Crystal record: In2BrI (Amm2)

The starting structure is that of InBr (Cmcm), with half of the Br replaced by I in one ordered arrangement.

The geometry is from rev-vdW-DF2 (VASP, 450 eV cutoff) under symmetry constraints. Single-point runs followed with the hybrid HSE06@PBE (GPAW) and r2SCAN+rVV10 (VASP).

Computing times, on virtual CPUs of a shared server
Method | k-points | One run
rev-vdW-DF2 (VASP) | 6×6×6 | not given
r2SCAN+rVV10 (VASP) | 6×6×6 | not given
HSE06@PBE (GPAW) | 3×4×4 | 1.8 min on 2 CPUs
One run is the wall time to compute the 4-atom cell from scratch, at fixed geometry with those k-points, plus any analysis of its bands, orbitals and charges, which differs between methods.

Spin-orbit coupling is left out of the properties listed below, though the crystal holds I. The formation energy's elemental references include the Br2 molecule and the I2 molecule. In rev-vdW-DF2, the conduction edge lies off the points of symmetry and was only roughly located, which at times puts the electron mass 10% or more off. In rev-vdW-DF2, the valence edge lies off the points of symmetry and was only roughly located, which at times puts the hole mass 10% or more off.

Property | rev-vdW-DF2 | HSE06@PBE | r2SCAN+rVV10
Band gap (eV) | 1.15 | 1.51 | 1.31
Formation energy (eV/atom) | −0.789 | n/a | n/a
Volume per atom (Å³) | 34.80 | n/a | n/a
Harmonic-mean electron mass (m_e) | 0.219 | n/a | 0.237
Harmonic-mean hole mass (m_e) | 0.31 | n/a | 0.29

In rev-vdW-DF2 the gap is indirect; the valence edge is mainly In s and I p; the conduction edge is mainly In p. Local-orbital LDA in the program SIESTA disagrees on the volume per atom, giving 31.42 Å³.

At 0 K, local-orbital LDA in the program SIESTA finds no imaginary vibration at the zone centre.

The crystal is orthorhombic (Amm2). Its primitive cell in POSCAR format:
In2BrI
1.0
4.7448 0 0
0 2.3425 6.2619
0 -2.3425 6.2619
Br In I
1 2 1
Direct
0.5 0.8517 0.8517
0 0.3983 0.3983
0.5 0.6074 0.6074
0 0.1426 0.1426